Relaxed structures: Y6Zn4AlGa

In Y6Zn4AlGa, every Al atom was replaced by In or Sn. Each began in the structure of Y6Zn4AlGa, and the atoms and the lattice relaxed within its symmetry.

Y6Zn4AlGa (C2/m), relaxed in BEEF-vdW (VASP):
{"group": "C2/m", "cell": {"a": 15.229, "b": 5.074, "c": 8.788, "beta": 125.19}, "sites": [["Al", "2d", 0, 0.5, 0.5], ["Ga", "2a", 0, 0, 0], ["Y", "4i", 0.0839, 0, 0.4154], ["Y", "4i", 0.0842, 0.5, 0.9194], ["Y", "4i", 0.249, 0, 0.247], ["Zn", "4i", 0.1676, 0, 0.8314], ["Zn", "4i", 0.1716, 0.5, 0.3428]]}

Y6Zn4InGa (C2/m), relaxed in PBEsol (our DFT code):
{"group": "C2/m", "cell": {"a": 15.104, "b": 5.022, "c": 8.712, "beta": 125.13}, "sites": [["Ga", "2a", 0, 0, 0], ["In", "2d", 0, 0.5, 0.5], ["Y", "4i", 0.0861, 0.5, 0.243], ["Y", "4i", 0.0874, 0, 0.7645], ["Y", "4i", 0.245, 0, 0.2508], ["Zn", "4i", 0.1667, 0, 0.5048], ["Zn", "4i", 0.1733, 0.5, 0.0025]]}

Y6Zn4InGa (C2/m), relaxed in BEEF-vdW (VASP):
{"group": "C2/m", "cell": {"a": 15.366, "b": 5.112, "c": 8.864, "beta": 125.14}, "sites": [["Ga", "2a", 0, 0, 0], ["In", "2d", 0, 0.5, 0.5], ["Y", "4i", 0.0857, 0.5, 0.2428], ["Y", "4i", 0.0873, 0, 0.764], ["Y", "4i", 0.2449, 0, 0.2503], ["Zn", "4i", 0.1674, 0, 0.5041], ["Zn", "4i", 0.1729, 0.5, 0.0019]]}

Y6Zn4GaSn (C2/m), relaxed in PBEsol (our DFT code):
{"group": "C2/m", "cell": {"a": 15.11, "b": 5.024, "c": 8.701, "beta": 125.1}, "sites": [["Ga", "2a", 0, 0, 0], ["Sn", "2d", 0, 0.5, 0.5], ["Y", "4i", 0.0841, 0.5, 0.9266], ["Y", "4i", 0.086, 0, 0.41], ["Y", "4i", 0.2452, 0, 0.2417], ["Zn", "4i", 0.1748, 0, 0.8431], ["Zn", "4i", 0.1761, 0.5, 0.342]]}

Y6Zn4GaSn (C2/m), relaxed in BEEF-vdW (VASP):
{"group": "C2/m", "cell": {"a": 15.366, "b": 5.11, "c": 8.851, "beta": 125.12}, "sites": [["Ga", "2a", 0, 0, 0], ["Sn", "2d", 0, 0.5, 0.5], ["Y", "4i", 0.0839, 0.5, 0.9262], ["Y", "4i", 0.0858, 0, 0.4098], ["Y", "4i", 0.2452, 0, 0.2418], ["Zn", "4i", 0.1746, 0, 0.8431], ["Zn", "4i", 0.176, 0.5, 0.3419]]}

Y6Zn4GaSn (C2/m), relaxed in HSE06 (our DFT code):
{"group": "C2/m", "cell": {"a": 15.324, "b": 5.103, "c": 8.83, "beta": 124.99}, "sites": [["Ga", "2a", 0, 0, 0], ["Sn", "2d", 0, 0.5, 0.5], ["Y", "4i", 0.0833, 0.5, 0.9253], ["Y", "4i", 0.0852, 0, 0.4095], ["Y", "4i", 0.2453, 0, 0.2423], ["Zn", "4i", 0.1772, 0, 0.847], ["Zn", "4i", 0.1777, 0.5, 0.3426]]}
